Monoclinic Hf2Ta3CrC6 from first principles

Hf2Ta3CrC6 was derived from Hf2Ta3MoC6 (Cm; itself made from TaC by substitution) by replacing Mo by Cr.

Method
We optimised the atoms and lattice with plane-wave PBE in VASP, keeping the symmetry. For comparison we relaxed it with the machine-learned potential MACE-MPA-0.

Computing times, on virtual CPUs of a shared server
Method | k-points | One run
PBE (VASP) | 10×5×10 | 6.3 min on 12 CPUs
MACE-MPA-0 | n/a | under 1 s on 1 CPU
One run is the wall time to compute the 12-atom cell from scratch, at fixed geometry with those k-points, plus any analysis of its bands, orbitals and charges, which differs between methods.

The formation energy's elemental references include diamond-cubic C. The spins were started parallel, and another order may lie lower.

Structure
data_Hf2Ta3CrC6
_symmetry_space_group_name_H-M 'Cm'
_symmetry_Int_Tables_number 8
_cell_length_a 13.809
_cell_length_b 3.193
_cell_length_c 6.342
_cell_angle_alpha 90
_cell_angle_beta 103.25
_cell_angle_gamma 90
loop_
_atom_site_label
_atom_site_fract_x
_atom_site_fract_y
_atom_site_fract_z
C1 0.1715 0 0.5857
C2 0.1689 0 0.0847
C3 0.8302 0 0.912
C4 0.8309 0 0.4188
C5 0.4999 0 0.2502
C6 0.4999 0 0.7497
Cr1 0.3334 0 0.6664
Hf1 0.9981 0 0.996
Hf2 0.9971 0 0.5015
Ta1 0.6688 0 0.3388
Ta2 0.6684 0 0.83
Ta3 0.3329 0 0.1662

Properties
Property | Method and value
Formation energy (eV/atom) | PBE gives −0.614, MACE-MPA-0 gives −0.639
Spin moment per atom (μB) | PBE gives 0.16
Volume per atom (Å³) | PBE gives 11.34, MACE-MPA-0 gives 11.22
Bulk modulus (GPa) | MACE-MPA-0 gives 295

It has no band gap in PBE, and the states at the Fermi level are mainly Ta d and Cr d.

Stability
At 0 K, MACE-MPA-0 finds it unstable, with imaginary vibration in a supercell of 24 atoms (down to 69i cm⁻¹).